Relaxed structures: LuInTa2O8

Biaxial strain was applied to LuInTa2O8 in the (001) plane. Positive strain is tensile. Indices refer to the conventional cell of the ordered crystal (P2). The atoms and the rest of the lattice relaxed, so that the only stress is the imposed one.

LuInTa2O8 (P2), relaxed in LDA (our DFT code):
{"group": "P2", "cell": {"a": 4.89, "b": 5.687, "c": 5.125, "beta": 92.18}, "sites": [["In", "1a", 0, 0.8146, 0], ["Lu", "1b", 0, 0.1949, 0.5], ["O", "2e", 0.2394, 0.8851, 0.3498], ["O", "2e", 0.2419, 0.1108, 0.8514], ["O", "2e", 0.2776, 0.5969, 0.8049], ["O", "2e", 0.2929, 0.4027, 0.3052], ["Ta", "1c", 0.5, 0.3209, 0], ["Ta", "1d", 0.5, 0.6789, 0.5]]}

LuInTa2O8 (P2), -1.5% biaxial strain in the (001) plane, relaxed in r2SCAN (our DFT code):
{"group": "P2", "cell": {"a": 4.856, "b": 5.679, "c": 5.251, "beta": 92.56}, "sites": [["In", "1a", 0, 0.8158, 0], ["Lu", "1b", 0, 0.1935, 0.5], ["O", "2e", 0.2407, 0.8844, 0.3487], ["O", "2e", 0.2422, 0.1112, 0.8522], ["O", "2e", 0.2752, 0.5984, 0.801], ["O", "2e", 0.2917, 0.4014, 0.3013], ["Ta", "1c", 0.5, 0.3233, 0], ["Ta", "1d", 0.5, 0.6767, 0.5]]}

LuInTa2O8 (P2), -1.5% biaxial strain in the (001) plane, relaxed in PBEsol (VASP):
{"group": "P2", "cell": {"a": 4.857, "b": 5.676, "c": 5.249, "beta": 92.59}, "sites": [["In", "1a", 0, 0.8156, 0], ["Lu", "1b", 0, 0.194, 0.5], ["O", "2e", 0.2401, 0.8857, 0.3492], ["O", "2e", 0.2421, 0.1101, 0.8513], ["O", "2e", 0.275, 0.5973, 0.8013], ["O", "2e", 0.2914, 0.4021, 0.3015], ["Ta", "1c", 0.5, 0.3238, 0], ["Ta", "1d", 0.5, 0.6761, 0.5]]}

LuInTa2O8 (P2), -1.5% biaxial strain in the (001) plane, relaxed in LDA (our DFT code):
{"group": "P2", "cell": {"a": 4.82, "b": 5.599, "c": 5.188, "beta": 92.65}, "sites": [["In", "1a", 0, 0.8133, 0], ["Lu", "1b", 0, 0.198, 0.5], ["O", "2e", 0.2398, 0.889, 0.3481], ["O", "2e", 0.2421, 0.1068, 0.8489], ["O", "2e", 0.2728, 0.5949, 0.7992], ["O", "2e", 0.2903, 0.4039, 0.2995], ["Ta", "1c", 0.5, 0.3206, 0], ["Ta", "1d", 0.5, 0.679, 0.5]]}

LuInTa2O8 (P2), +1.5% biaxial strain in the (001) plane, relaxed in r2SCAN (our DFT code):
{"group": "P2", "cell": {"a": 5.004, "b": 5.852, "c": 5.119, "beta": 91.84}, "sites": [["In", "1a", 0, 0.815, 0], ["Lu", "1b", 0, 0.1915, 0.5], ["O", "2e", 0.2406, 0.8787, 0.3507], ["O", "2e", 0.243, 0.1172, 0.8555], ["O", "2e", 0.2823, 0.6, 0.8088], ["O", "2e", 0.2957, 0.4009, 0.3096], ["Ta", "1c", 0.5, 0.322, 0], ["Ta", "1d", 0.5, 0.678, 0.5]]}

LuInTa2O8 (P2), +1.5% biaxial strain in the (001) plane, relaxed in PBEsol (VASP):
{"group": "P2", "cell": {"a": 5.004, "b": 5.849, "c": 5.115, "beta": 91.81}, "sites": [["In", "1a", 0, 0.8155, 0], ["Lu", "1b", 0, 0.1911, 0.5], ["O", "2e", 0.2398, 0.8796, 0.3517], ["O", "2e", 0.2425, 0.1166, 0.8552], ["O", "2e", 0.2826, 0.5991, 0.81], ["O", "2e", 0.2956, 0.4014, 0.3107], ["Ta", "1c", 0.5, 0.3228, 0], ["Ta", "1d", 0.5, 0.6772, 0.5]]}

LuInTa2O8 (P2), +1.5% biaxial strain in the (001) plane, relaxed in LDA (our DFT code):
{"group": "P2", "cell": {"a": 4.967, "b": 5.769, "c": 5.057, "beta": 91.79}, "sites": [["In", "1a", 0, 0.8144, 0], ["Lu", "1b", 0, 0.1934, 0.5], ["O", "2e", 0.2391, 0.8819, 0.3511], ["O", "2e", 0.2421, 0.1141, 0.8535], ["O", "2e", 0.2816, 0.598, 0.8095], ["O", "2e", 0.2951, 0.4021, 0.31], ["Ta", "1c", 0.5, 0.3205, 0], ["Ta", "1d", 0.5, 0.6794, 0.5]]}

LuInTa2O8 (P2), +3% biaxial strain in the (001) plane, relaxed in r2SCAN (our DFT code):
{"group": "P2", "cell": {"a": 5.053, "b": 5.938, "c": 5.078, "beta": 91.59}, "sites": [["In", "1a", 0, 0.187, 0], ["Lu", "1c", 0.5, 0.8081, 0], ["O", "2e", 0.1434, 0.8799, 0.7562], ["O", "2e", 0.1884, 0.3997, 0.7149], ["O", "2e", 0.3128, 0.599, 0.2972], ["O", "2e", 0.3511, 0.1238, 0.2407], ["Ta", "1b", 0, 0.6789, 0.5], ["Ta", "1d", 0.5, 0.3212, 0.5]]}

LuInTa2O8 (P2), +3% biaxial strain in the (001) plane, relaxed in PBEsol (VASP):
{"group": "P2", "cell": {"a": 5.047, "b": 5.935, "c": 5.078, "beta": 91.54}, "sites": [["In", "1a", 0, 0.1863, 0], ["Lu", "1c", 0.5, 0.8086, 0], ["O", "2e", 0.1434, 0.8805, 0.7568], ["O", "2e", 0.187, 0.4006, 0.7145], ["O", "2e", 0.3142, 0.5984, 0.2972], ["O", "2e", 0.3523, 0.1229, 0.24], ["Ta", "1b", 0, 0.678, 0.5], ["Ta", "1d", 0.5, 0.322, 0.5]]}

LuInTa2O8 (P2), +3% biaxial strain in the (001) plane, relaxed in LDA (our DFT code):
{"group": "P2", "cell": {"a": 4.99, "b": 5.854, "c": 5.041, "beta": 91.47}, "sites": [["In", "1a", 0, 0.1867, 0], ["Lu", "1c", 0.5, 0.8072, 0], ["O", "2e", 0.1447, 0.8828, 0.7574], ["O", "2e", 0.1867, 0.4013, 0.7152], ["O", "2e", 0.3142, 0.598, 0.2969], ["O", "2e", 0.3521, 0.1209, 0.2391], ["Ta", "1b", 0, 0.6801, 0.5], ["Ta", "1d", 0.5, 0.32, 0.5]]}

LuInTa2O8 (P2), +3% biaxial strain in the (001) plane, other dimensions held, relaxed in r2SCAN (our DFT code):
{"group": "P2", "cell": {"a": 5.078, "b": 5.938, "c": 5.183, "beta": 92.24}, "sites": [["In", "1a", 0, 0.8157, 0], ["Lu", "1b", 0, 0.1887, 0.5], ["O", "2e", 0.2399, 0.8729, 0.3517], ["O", "2e", 0.2425, 0.1237, 0.8572], ["O", "2e", 0.2871, 0.6037, 0.8096], ["O", "2e", 0.299, 0.3977, 0.3106], ["Ta", "1c", 0.5, 0.3252, 0], ["Ta", "1d", 0.5, 0.6743, 0.5]]}

LuInTa2O8 (P2), +3% biaxial strain in the (001) plane, other dimensions held, relaxed in PBEsol (VASP):
{"group": "P2", "cell": {"a": 5.078, "b": 5.935, "c": 5.183, "beta": 92.22}, "sites": [["In", "1a", 0, 0.8169, 0], ["Lu", "1b", 0, 0.1876, 0.5], ["O", "2e", 0.2391, 0.8734, 0.353], ["O", "2e", 0.2418, 0.1236, 0.8573], ["O", "2e", 0.2879, 0.6032, 0.8109], ["O", "2e", 0.2992, 0.3977, 0.3119], ["Ta", "1c", 0.5, 0.3266, 0], ["Ta", "1d", 0.5, 0.6729, 0.5]]}

LuInTa2O8 (P2), +3% biaxial strain in the (001) plane, other dimensions held, relaxed in LDA (our DFT code):
{"group": "P2", "cell": {"a": 5.04, "b": 5.854, "c": 5.122, "beta": 92.26}, "sites": [["In", "1a", 0, 0.8166, 0], ["Lu", "1b", 0, 0.1893, 0.5], ["O", "2e", 0.2381, 0.8755, 0.3528], ["O", "2e", 0.2411, 0.1212, 0.8563], ["O", "2e", 0.2872, 0.6026, 0.811], ["O", "2e", 0.2987, 0.398, 0.3118], ["Ta", "1c", 0.5, 0.3247, 0], ["Ta", "1d", 0.5, 0.6748, 0.5]]}
